Relaxed structures: La3YO6

In La3YO6, every Y atom was replaced by Sc or Lu. Each began in the structure of La3YO6, and the atoms and the lattice relaxed within its symmetry.

La3YO6 (Cm), relaxed in PBE (VASP):
{"group": "Cm", "cell": {"a": 13.87, "b": 3.902, "c": 6.68, "beta": 118.24}, "sites": [["La", "2a", 0.1184, 0.5, 0.2904], ["La", "2a", 0.1211, 0, 0.7852], ["La", "2a", 0.3772, 0, 0.7078], ["O", "2a", 0.0055, 0.5, 0.4974], ["O", "2a", 0.1778, 0.5, 0.0087], ["O", "2a", 0.1833, 0, 0.5169], ["O", "2a", 0.3246, 0, 0.0041], ["O", "2a", 0.33, 0.5, 0.4825], ["O", "2a", 0.4955, 0.5, 0.0139], ["Y", "2a", 0.3665, 0.5, 0.1929]]}

La3ScO6 (Cm), held on the lattice of La3YO6, relaxed in PBE (VASP):
{"group": "Cm", "cell": {"a": 13.87, "b": 3.902, "c": 6.68, "beta": 118.24}, "sites": [["La", "2a", 0.1064, 0.5, 0.2837], ["La", "2a", 0.1182, 0, 0.7822], ["La", "2a", 0.3764, 0, 0.7001], ["O", "2a", 0.0214, 0.5, 0.5369], ["O", "2a", 0.182, 0.5, 0.0196], ["O", "2a", 0.1833, 0, 0.5101], ["O", "2a", 0.3346, 0, 0.0335], ["O", "2a", 0.3356, 0.5, 0.4688], ["O", "2a", 0.4979, 0.5, 0.9887], ["Sc", "2a", 0.3441, 0.5, 0.1765]]}
